Computed properties of Pb3SnRu2O9 (P4/mmm)

Pb3SnRu2O9 was derived from Pb3ZrTi2O9 (P4/mmm; itself made from PbTiO3 by substitution) by replacing Zr by Sn, then replacing Ti by Ru.

The DFT code relaxed the cell in PBEsol, with the DFT code's soft PAW datasets, plane waves to 420 eV, Gaussian smearing of 0.1 eV. That geometry also served for r2SCAN. A copy was also relaxed with the machine-learned potential MACE-MPA-0.

Computing times, on virtual CPUs of a shared Intel Xeon (Granite Rapids) server
Method | k-points | One run
PBEsol | 8×8×3 | 2.1 min on 2 CPUs
r2SCAN | 8×8×3 | 5.9 min on 1 CPU
MACE-MPA-0 | n/a | under 1 s on 1 CPU
One run is the wall time to compute the 15-atom cell from scratch, at fixed geometry with those k-points, plus any analysis of its bands, orbitals and charges, which differs between methods.

A machine-learned potential finds that this structure, once disturbed, distorts and gains at least 19 meV per atom. The density of states is a broadened average over interpolated bands, and can be 20% or more from the value at the Fermi level itself. PBEsol often misses the gap of magnetic compounds like this one. The spins were started parallel, and another order may lie lower.

data_Pb3SnRu2O9
_symmetry_space_group_name_H-M 'P4/mmm'
_symmetry_Int_Tables_number 123
_cell_length_a 3.983
_cell_length_b 3.983
_cell_length_c 11.958
_cell_angle_alpha 90
_cell_angle_beta 90
_cell_angle_gamma 90
loop_
_atom_site_label
_atom_site_fract_x
_atom_site_fract_y
_atom_site_fract_z
O1 0 0.5 0.1638
O2 0.5 0.5 0
O3 0 0.5 0.5
O4 0.5 0.5 0.3261
Ru1 0.5 0.5 0.1616
Sn1 0.5 0.5 0.5
Pb1 0 0 0
Pb2 0 0 0.3246

Property | PBEsol | MACE-MPA-0 | r2SCAN
Formation energy (eV/atom) | −1.109 | −1.191 | n/a
Spin moment per atom (μB) | 0.25 | n/a | 0.27
Volume per atom (Å³) | 12.65 | 13.26 | n/a
Density of states within 0.4 eV of E_F (states/eV per atom) | 0.37 | n/a | 0.20

It has no band gap in PBEsol, and the states at the Fermi level are mainly Ru d and O p.

At 0 K, MACE-MPA-0 finds it unstable, with imaginary vibration at the zone centre (down to 82i cm⁻¹).